Relaxed structures: Sr3TiAl2O9

In Sr3TiAl2O9, every Sr atom was replaced by Ca or Ba. Each began in the structure of Sr3TiAl2O9, and the atoms and the lattice relaxed within its symmetry.

Sr3TiAl2O9 (P-3m1), relaxed in GAM (VASP):
{"group": "P-3m1", "cell": {"a": 5.493, "c": 6.736}, "sites": [["Al", "2d", "1/3", "2/3", 0.8388], ["O", "3e", 0, 0.5, 0], ["O", "6i", 0.1691, 0.3383, 0.6699], ["Sr", "1a", 0, 0, 0], ["Sr", "2d", "1/3", "2/3", 0.3312], ["Ti", "1b", 0, 0, 0.5]]}

Ca3TiAl2O9 (P-3m1), unstable to distortion according to a learned potential, relaxed in PBEsol (VASP):
{"group": "P-3m1", "cell": {"a": 5.309, "c": 6.516}, "sites": [["Al", "2d", "1/3", "2/3", 0.8389], ["Ca", "1a", 0, 0, 0], ["Ca", "2d", "1/3", "2/3", 0.3273], ["O", "3e", 0, 0.5, 0], ["O", "6i", 0.1696, 0.3391, 0.6709], ["Ti", "1b", 0, 0, 0.5]]}

Ca3TiAl2O9 (P-3m1), unstable to distortion according to a learned potential, relaxed in GAM (VASP):
{"group": "P-3m1", "cell": {"a": 5.382, "c": 6.603}, "sites": [["Al", "2d", "1/3", "2/3", 0.839], ["Ca", "1a", 0, 0, 0], ["Ca", "2d", "1/3", "2/3", 0.327], ["O", "3e", 0, 0.5, 0], ["O", "6i", 0.1696, 0.3391, 0.6711], ["Ti", "1b", 0, 0, 0.5]]}

Ba3TiAl2O9 (P-3m1), relaxed in GAM (VASP):
{"group": "P-3m1", "cell": {"a": 5.654, "c": 6.931}, "sites": [["Al", "2d", "1/3", "2/3", 0.8379], ["Ba", "1a", 0, 0, 0], ["Ba", "2d", "1/3", "2/3", 0.3321], ["O", "3e", 0, 0.5, 0], ["O", "6i", 0.1682, 0.3364, 0.6686], ["Ti", "1b", 0, 0, 0.5]]}

Ba3TiAl2O9 (P-3m1), held on the lattice of Sr3TiAl2O9, relaxed in r2SCAN (VASP):
{"group": "P-3m1", "cell": {"a": 5.423, "c": 6.651}, "sites": [["Al", "2d", "1/3", "2/3", 0.8377], ["Ba", "1a", 0, 0, 0], ["Ba", "2d", "1/3", "2/3", 0.3318], ["O", "3e", 0, 0.5, 0], ["O", "6i", 0.1692, 0.3385, 0.6697], ["Ti", "1b", 0, 0, 0.5]]}

Ba3TiAl2O9 (P-3m1), held on the lattice of Sr3TiAl2O9, relaxed in PBEsol (VASP):
{"group": "P-3m1", "cell": {"a": 5.409, "c": 6.634}, "sites": [["Al", "2d", "1/3", "2/3", 0.8376], ["Ba", "1a", 0, 0, 0], ["Ba", "2d", "1/3", "2/3", 0.3319], ["O", "3e", 0, 0.5, 0], ["O", "6i", 0.1689, 0.3379, 0.6693], ["Ti", "1b", 0, 0, 0.5]]}

Ba3TiAl2O9 (P-3m1), held on the lattice of Sr3TiAl2O9, relaxed in GAM (VASP):
{"group": "P-3m1", "cell": {"a": 5.493, "c": 6.736}, "sites": [["Al", "2d", "1/3", "2/3", 0.8381], ["Ba", "1a", 0, 0, 0], ["Ba", "2d", "1/3", "2/3", 0.3321], ["O", "3e", 0, 0.5, 0], ["O", "6i", 0.169, 0.338, 0.6695], ["Ti", "1b", 0, 0, 0.5]]}
